Relaxed structures: YHTeSe

In YHTeSe, every Y atom was replaced by La or Lu. Each began in the structure of YHTeSe, and the atoms and the lattice relaxed within its symmetry.

YHTeSe (Pm), relaxed in LDA (VASP):
{"group": "Pm", "cell": {"a": 5.775, "b": 4.162, "c": 8.368, "beta": 92.04}, "sites": [["H", "1a", 0.0027, 0, 0.103], ["H", "1b", 0.0184, 0.5, 0.9037], ["Se", "1a", 0.2535, 0, 0.6095], ["Se", "1a", 0.258, 0, 0.1377], ["Te", "1b", 0.7258, 0.5, 0.888], ["Te", "1b", 0.7416, 0.5, 0.3586], ["Y", "1a", 0.7568, 0, 0.6261], ["Y", "1b", 0.2432, 0.5, 0.3733]]}

YHTeSe (Pm), relaxed in rev-vdW-DF2 (CP2K):
{"group": "Pm", "cell": {"a": 5.892, "b": 4.236, "c": 8.628, "beta": 91.15}, "sites": [["H", "1a", 0.0091, 0, 0.115], ["H", "1b", 0.0153, 0.5, 0.8919], ["Se", "1a", 0.2494, 0, 0.6077], ["Se", "1a", 0.2597, 0, 0.1422], ["Te", "1b", 0.7294, 0.5, 0.8823], ["Te", "1b", 0.7427, 0.5, 0.3618], ["Y", "1a", 0.7507, 0, 0.6247], ["Y", "1b", 0.2437, 0.5, 0.3744]]}

YHTeSe (Pm), relaxed in vdW-DF-cx (SIESTA):
{"group": "Pm", "cell": {"a": 5.859, "b": 4.213, "c": 8.584, "beta": 91.14}, "sites": [["H", "1a", 0.0054, 0, 0.1141], ["H", "1b", 0.0202, 0.5, 0.8866], ["Se", "1a", 0.2492, 0, 0.6087], ["Se", "1a", 0.2599, 0, 0.1431], ["Te", "1b", 0.7291, 0.5, 0.8839], ["Te", "1b", 0.7427, 0.5, 0.3628], ["Y", "1a", 0.7499, 0, 0.6256], ["Y", "1b", 0.2436, 0.5, 0.3752]]}

LaHTeSe (Pm), relaxed in rVV10 (our DFT code):
{"group": "Pm", "cell": {"a": 6.134, "b": 4.745, "c": 7.664, "beta": 92.1}, "sites": [["H", "1a", 0.9582, 0, 0.1392], ["H", "1b", 0.8583, 0.5, 0.0205], ["La", "1a", 0.8653, 0, 0.6745], ["La", "1b", 0.3442, 0.5, 0.2879], ["Se", "1a", 0.1572, 0, 0.0321], ["Se", "1a", 0.3492, 0, 0.5415], ["Te", "1b", 0.619, 0.5, 0.905], ["Te", "1b", 0.8486, 0.5, 0.3992]]}

LaHTeSe (Pm), relaxed in r2SCAN+D3(BJ) (our DFT code):
{"group": "Pm", "cell": {"a": 6.068, "b": 4.708, "c": 7.599, "beta": 92.07}, "sites": [["H", "1a", 0.9569, 0, 0.1393], ["H", "1b", 0.8618, 0.5, 0.0179], ["La", "1a", 0.8644, 0, 0.6747], ["La", "1b", 0.3437, 0.5, 0.288], ["Se", "1a", 0.1553, 0, 0.0334], ["Se", "1a", 0.3484, 0, 0.5395], ["Te", "1b", 0.6213, 0.5, 0.9063], ["Te", "1b", 0.8482, 0.5, 0.4009]]}

LaHTeSe (Pm), relaxed in LDA (VASP):
{"group": "Pm", "cell": {"a": 5.983, "b": 4.585, "c": 7.417, "beta": 91.97}, "sites": [["H", "1a", 0.9565, 0, 0.1492], ["H", "1b", 0.864, 0.5, 0.0184], ["La", "1a", 0.8655, 0, 0.6747], ["La", "1b", 0.3457, 0.5, 0.2861], ["Se", "1a", 0.1555, 0, 0.0318], ["Se", "1a", 0.3484, 0, 0.5435], ["Te", "1b", 0.6153, 0.5, 0.9026], ["Te", "1b", 0.8491, 0.5, 0.3937]]}

LuHTeSe (Pm), relaxed in rVV10 (our DFT code):
{"group": "Pm", "cell": {"a": 5.821, "b": 4.202, "c": 8.562, "beta": 90.97}, "sites": [["H", "1a", 0.0094, 0, 0.1077], ["H", "1b", 0.019, 0.5, 0.8961], ["Lu", "1a", 0.7477, 0, 0.6255], ["Lu", "1b", 0.2432, 0.5, 0.3744], ["Se", "1a", 0.2478, 0, 0.6071], ["Se", "1a", 0.2613, 0, 0.1429], ["Te", "1b", 0.7291, 0.5, 0.8826], ["Te", "1b", 0.7426, 0.5, 0.3638]]}

LuHTeSe (Pm), relaxed in r2SCAN+D3(BJ) (our DFT code):
{"group": "Pm", "cell": {"a": 5.757, "b": 4.156, "c": 8.597, "beta": 91.4}, "sites": [["H", "1a", 0.0045, 0, 0.1152], ["H", "1b", 0.023, 0.5, 0.8904], ["Lu", "1a", 0.7499, 0, 0.6231], ["Lu", "1b", 0.242, 0.5, 0.3757], ["Se", "1a", 0.2494, 0, 0.6038], ["Se", "1a", 0.2558, 0, 0.1492], ["Te", "1b", 0.7341, 0.5, 0.8761], ["Te", "1b", 0.7413, 0.5, 0.3666]]}

LuHTeSe (Pm), relaxed in LDA (VASP):
{"group": "Pm", "cell": {"a": 5.659, "b": 4.072, "c": 8.318, "beta": 92.05}, "sites": [["H", "1a", 0.9975, 0, 0.1034], ["H", "1b", 0.0268, 0.5, 0.9041], ["Lu", "1a", 0.7549, 0, 0.6218], ["Lu", "1b", 0.2422, 0.5, 0.3775], ["Se", "1a", 0.2527, 0, 0.6111], ["Se", "1a", 0.2563, 0, 0.1447], ["Te", "1b", 0.7292, 0.5, 0.8807], ["Te", "1b", 0.7405, 0.5, 0.3568]]}

LuHTeSe (Pm), relaxed in vdW-DF-cx (SIESTA):
{"group": "Pm", "cell": {"a": 5.756, "b": 4.13, "c": 8.531, "beta": 91.29}, "sites": [["H", "1a", 0.0015, 0, 0.114], ["H", "1b", 0.0238, 0.5, 0.8901], ["Lu", "1a", 0.7509, 0, 0.6211], ["Lu", "1b", 0.2438, 0.5, 0.3789], ["Se", "1a", 0.25, 0, 0.6103], ["Se", "1a", 0.2592, 0, 0.1486], ["Te", "1b", 0.7281, 0.5, 0.8764], ["Te", "1b", 0.7427, 0.5, 0.3606]]}

LuHTeSe (Pm), held on the lattice of YHTeSe, relaxed in HSE06+D3 (VASP):
{"group": "Pm", "cell": {"a": 5.871, "b": 4.258, "c": 8.841, "beta": 91.29}, "sites": [["H", "1a", 0.0099, 0, 0.1259], ["H", "1b", 0.0168, 0.5, 0.8815], ["Lu", "1a", 0.7503, 0, 0.6205], ["Lu", "1b", 0.242, 0.5, 0.3773], ["Se", "1a", 0.2493, 0, 0.597], ["Se", "1a", 0.2563, 0, 0.1588], ["Te", "1b", 0.7339, 0.5, 0.8657], ["Te", "1b", 0.7415, 0.5, 0.3734]]}

LuHTeSe (Pm), held on the lattice of YHTeSe, relaxed in rVV10 (our DFT code):
{"group": "Pm", "cell": {"a": 5.922, "b": 4.288, "c": 8.607, "beta": 90.77}, "sites": [["H", "1a", 0.014, 0, 0.1119], ["H", "1b", 0.0146, 0.5, 0.8921], ["Lu", "1a", 0.7461, 0, 0.6244], ["Lu", "1b", 0.2435, 0.5, 0.375], ["Se", "1a", 0.2477, 0, 0.6035], ["Se", "1a", 0.2614, 0, 0.1468], ["Te", "1b", 0.7297, 0.5, 0.8787], ["Te", "1b", 0.7431, 0.5, 0.3676]]}

LuHTeSe (Pm), held on the lattice of YHTeSe, relaxed in r2SCAN+D3(BJ) (our DFT code):
{"group": "Pm", "cell": {"a": 5.876, "b": 4.256, "c": 8.649, "beta": 91.11}, "sites": [["H", "1a", 0.0097, 0, 0.121], ["H", "1b", 0.0178, 0.5, 0.8851], ["Lu", "1a", 0.7486, 0, 0.6214], ["Lu", "1b", 0.2425, 0.5, 0.3769], ["Se", "1a", 0.2488, 0, 0.6001], ["Se", "1a", 0.2558, 0, 0.1542], ["Te", "1b", 0.7347, 0.5, 0.8709], ["Te", "1b", 0.742, 0.5, 0.3705]]}

LuHTeSe (Pm), held on the lattice of YHTeSe, relaxed in LDA (VASP):
{"group": "Pm", "cell": {"a": 5.775, "b": 4.161, "c": 8.369, "beta": 92.1}, "sites": [["H", "1a", 0.0005, 0, 0.1091], ["H", "1b", 0.0225, 0.5, 0.9009], ["Lu", "1a", 0.7566, 0, 0.6204], ["Lu", "1b", 0.2419, 0.5, 0.3775], ["Se", "1a", 0.2527, 0, 0.6064], ["Se", "1a", 0.2544, 0, 0.1488], ["Te", "1b", 0.7312, 0.5, 0.8757], ["Te", "1b", 0.7403, 0.5, 0.3612]]}
